Computed properties of Ta2NbVS10 (Pm)

This crystal was derived from V2O5 (Pmmn) by replacing 75% of the V by Nb in an ordered pattern, then replacing O by S, then replacing 66.7% of the Nb by Ta in an ordered pattern.

Structure relaxed by HSE06+D3 in the program VASP. Relaxed separately: r2SCAN+D3(BJ) (our DFT code) and r2SCAN+D3(BJ)+SOC (our DFT code).

Computing times, on virtual CPUs of a shared AMD EPYC server
Method | k-points | One run
HSE06+D3 (VASP) | 4×1×3 | not given
r2SCAN+D3(BJ) (our DFT code) | 6×2×4 | 2.1 min on 1 CPU
r2SCAN+D3(BJ)+SOC (our DFT code) | 6×2×4 | 2.2 min on 2 CPUs
MGGAC (VASP) | 6×2×4 | not given
B1WC (VASP) | 3×1×3 | not given
One run is the wall time to compute the 14-atom cell from scratch, at fixed geometry with those k-points, plus any analysis of its bands, orbitals and charges, which differs between methods. Semilocal runs correct the energies, forces and stresses of HSE06+D3 (VASP) for a coarse k-mesh, and a single run's time leaves them out.

The formation energy's elemental references include the S8 molecule. HSE06+D3 (VASP): In tests on layered crystals, this functional mostly had a layer's own lattice within 1%, but put the layers 2 to 3% too far apart. The HSE06+D3 k-mesh is coarse, which can put its gap about 0.05 eV off.

Property | HSE06+D3 | r2SCAN+D3(BJ) | r2SCAN+D3(BJ)+SOC
Band gap (eV) | 1.55 | 0.80 | n/a
Formation energy (eV/atom) | n/a | −0.838 | −0.836
Volume per atom (Å³) | 28.02 | 26.93 | 26.91
Harmonic-mean electron mass (m_e) | n/a | 1.114 | n/a
Harmonic-mean hole mass (m_e) | n/a | 1.55 | n/a

In HSE06+D3 the gap is indirect; the conduction edge is mainly V d and Ta d.

At 0 K, rVV10 in our DFT code finds a vibration that is very soft or unstable.

The crystal is monoclinic (Pm). Its primitive cell in POSCAR format:
Ta2NbVS10
1.0
4.4726 0 0
0 14.2297 0.0466
0 0.0089 6.1635
S Ta Nb V
10 2 1 1
Direct
0.5 0.5089 0.9507
0 0.9989 0.0515
0.5 0.3664 0.4408
0 0.1372 0.5543
0.5 0.6317 0.4216
0 0.8542 0.555
0.5 0.8161 0.0412
0 0.6777 0.9966
0.5 0.1812 0.0371
0 0.3267 0.954
0.5 0.3556 0.0972
0 0.8469 0.9001
0 0.1492 0.8947
0.5 0.6493 0.1053

Ta has 5 S at 2.12 to 2.51 Å; Nb has 5 S at 2.11 to 2.55 Å; V has 5 S at 1.96 to 2.41 Å.